Relaxed structures: W3Ag

Hydrostatic pressure was applied to W3Ag. The atoms and the lattice relaxed at each pressure.

W3Ag (P2/m), relaxed in rev-vdW-DF2 (CP2K):
{"group": "P2/m", "cell": {"a": 2.689, "b": 4.534, "c": 5.421, "beta": 100.58}, "sites": [["Ag", "1g", 0.5, 0, 0.5], ["W", "1a", 0, 0, 0], ["W", "2n", 0.2474, 0.5, 0.76]]}

W3Ag (P2/m), at 2.5 GPa, relaxed in PBE (VASP):
{"group": "P2/m", "cell": {"a": 2.692, "b": 4.541, "c": 5.415, "beta": 100.48}, "sites": [["Ag", "1g", 0.5, 0, 0.5], ["W", "1a", 0, 0, 0], ["W", "2n", 0.2477, 0.5, 0.7591]]}

W3Ag (P2/m), at 2.5 GPa, relaxed in rev-vdW-DF2 (CP2K):
{"group": "P2/m", "cell": {"a": 2.681, "b": 4.523, "c": 5.392, "beta": 100.4}, "sites": [["Ag", "1g", 0.5, 0, 0.5], ["W", "1a", 0, 0, 0], ["W", "2n", 0.2472, 0.5, 0.7591]]}

W3Ag (P2/m), at 5 GPa, relaxed in PBE (VASP):
{"group": "P2/m", "cell": {"a": 2.684, "b": 4.531, "c": 5.388, "beta": 100.34}, "sites": [["Ag", "1g", 0.5, 0, 0.5], ["W", "1a", 0, 0, 0], ["W", "2n", 0.2472, 0.5, 0.7583]]}

W3Ag (P2/m), at 5 GPa, relaxed in rev-vdW-DF2 (CP2K):
{"group": "P2/m", "cell": {"a": 2.673, "b": 4.512, "c": 5.368, "beta": 100.29}, "sites": [["Ag", "1g", 0.5, 0, 0.5], ["W", "1a", 0, 0, 0], ["W", "2n", 0.2469, 0.5, 0.7584]]}

W3Ag (P2/m), at 7.5 GPa, relaxed in PBE (VASP):
{"group": "P2/m", "cell": {"a": 2.677, "b": 4.52, "c": 5.364, "beta": 100.22}, "sites": [["Ag", "1g", 0.5, 0, 0.5], ["W", "1a", 0, 0, 0], ["W", "2n", 0.2468, 0.5, 0.7576]]}

W3Ag (P2/m), at 7.5 GPa, relaxed in rev-vdW-DF2 (CP2K):
{"group": "P2/m", "cell": {"a": 2.666, "b": 4.501, "c": 5.345, "beta": 100.21}, "sites": [["Ag", "1g", 0.5, 0, 0.5], ["W", "1a", 0, 0, 0], ["W", "2n", 0.2466, 0.5, 0.7579]]}
